Relaxed structures: InSc2N3

In InSc2N3, one In atom in 4 (site 1 of 2) was replaced by Zn, Sn or Pb. All runs used one cell of 24 atoms, in which the atoms and the lattice relaxed.

Zn substituting for In (site 1 of 2) in InSc2N3 (Amm2), 1 in 4, spin-polarized, relaxed in PBEsol (VASP):
24
Lattice="0.6994 -3.6405 -4.5162 0.6919 -3.6419 4.5162 -9.7925 0.011 -0.0082" pbc="T T T"
N -6.997 -3.228 -2.557
Sc -4.928 -2.831 -2.59
N -3.505 -4.447 -2.542
Sc -1.395 -4.042 -2.537
Zn -6.336 -6.875 -0.289
N -4.279 -6.481 -0.287
Sc 0.019 -5.67 -0.283
N -7.717 -5.312 -0.29
In -3.486 -4.447 -0.286
N -1.322 -4.029 -0.284
In -7.027 -3.233 -0.289
N -4.905 -2.827 -0.287
Sc -0.682 -2.008 -0.283
N -8.436 -1.556 -0.29
In -4.186 -0.797 -0.286
N -2.031 -0.388 -0.284
N -0.011 -5.665 1.975
Sc -7.675 -5.244 1.969
N -3.509 -4.448 1.97
Sc -1.399 -4.043 1.969
N -7.001 -3.228 1.98
Sc -4.931 -2.832 2.017
N -0.706 -2.023 1.975
Sc -8.371 -1.603 1.968

Sn substituting for In (site 1 of 2) in InSc2N3 (Amm2), 1 in 4, relaxed in PBEsol (VASP):
24
Lattice="0.6995 -3.6513 -4.5622 0.6919 -3.6528 4.5622 -9.8579 -0.0014 -0.0082" pbc="T T T"
N -3.532 -4.465 -2.571
Sc -1.405 -4.057 -2.566
N -7.053 -3.246 -2.617
Sc -4.922 -2.838 -2.539
Sn -6.358 -6.899 -0.292
N -4.294 -6.502 -0.29
Sc -0.031 -5.691 -0.286
N -7.774 -5.318 -0.292
In -3.491 -4.465 -0.289
N -1.349 -4.047 -0.287
In -7.065 -3.248 -0.292
N -4.948 -2.843 -0.29
Sc -0.726 -2.033 -0.286
N -8.485 -1.583 -0.292
In -4.191 -0.799 -0.289
N -2.047 -0.397 -0.287
N -0.011 -5.684 1.995
Sc -7.796 -5.281 1.988
N -3.536 -4.466 1.993
Sc -1.408 -4.058 1.992
N -7.057 -3.247 2.034
Sc -4.926 -2.838 1.96
N -0.706 -2.032 1.995
Sc -8.491 -1.628 1.989

Pb substituting for In (site 1 of 2) in InSc2N3 (Amm2), 1 in 4, relaxed in PBEsol (VASP):
24
Lattice="0.7089 -3.6824 -4.5893 0.7012 -3.6839 4.5893 -9.9299 0.0102 -0.0083" pbc="T T T"
N -3.537 -4.495 -2.588
Sc -1.42 -4.09 -2.589
Sc -4.932 -2.853 -2.57
N -7.096 -3.265 -2.54
Pb -6.39 -6.948 -0.293
N -4.158 -6.523 -0.291
Sc -0.054 -5.724 -0.288
N -7.958 -5.269 -0.294
In -3.492 -4.478 -0.29
N -1.356 -4.072 -0.289
In -7.097 -3.265 -0.293
N -4.943 -2.855 -0.291
Sc -0.746 -2.065 -0.288
N -8.631 -1.719 -0.294
In -4.188 -0.81 -0.29
N -2.041 -0.396 -0.289
N -0.04 -5.735 2.005
Sc -7.855 -5.319 1.998
N -3.54 -4.496 2.007
Sc -1.424 -4.091 2.012
N -7.1 -3.266 1.953
Sc -4.936 -2.853 1.987
N -0.745 -2.052 2.009
Sc -8.56 -1.636 2.003
